Relaxed structures: MgZnO2

Biaxial strain was applied to MgZnO2 in the (001) plane. Positive strain is tensile. The atoms and the rest of the lattice relaxed, so that the only stress is the imposed one.

MgZnO2 (P4/mmm), +1% biaxial strain in the (001) plane, relaxed in PBE (VASP):
{"group": "P4/mmm", "cell": {"a": 3.071, "c": 4.252}, "sites": [["Mg", "1a", 0, 0, 0], ["O", "1b", 0, 0, 0.5], ["O", "1c", 0.5, 0.5, 0], ["Zn", "1d", 0.5, 0.5, 0.5]]}

MgZnO2 (P4/mmm), +2% biaxial strain in the (001) plane, relaxed in PBE (VASP):
{"group": "P4/mmm", "cell": {"a": 3.101, "c": 4.216}, "sites": [["Mg", "1a", 0, 0, 0], ["O", "1b", 0, 0, 0.5], ["O", "1c", 0.5, 0.5, 0], ["Zn", "1d", 0.5, 0.5, 0.5]]}

MgZnO2 (P4/mmm), +3% biaxial strain in the (001) plane, relaxed in PBE (VASP):
{"group": "P4/mmm", "cell": {"a": 3.131, "c": 4.182}, "sites": [["Mg", "1a", 0, 0, 0], ["O", "1b", 0, 0, 0.5], ["O", "1c", 0.5, 0.5, 0], ["Zn", "1d", 0.5, 0.5, 0.5]]}

MgZnO2 (P4/mmm), +3% biaxial strain in the (001) plane, other dimensions held, relaxed in PBE (VASP):
{"group": "P4/mmm", "cell": {"a": 3.131, "c": 4.29}, "sites": [["Mg", "1a", 0, 0, 0], ["O", "1b", 0, 0, 0.5], ["O", "1c", 0.5, 0.5, 0], ["Zn", "1d", 0.5, 0.5, 0.5]]}
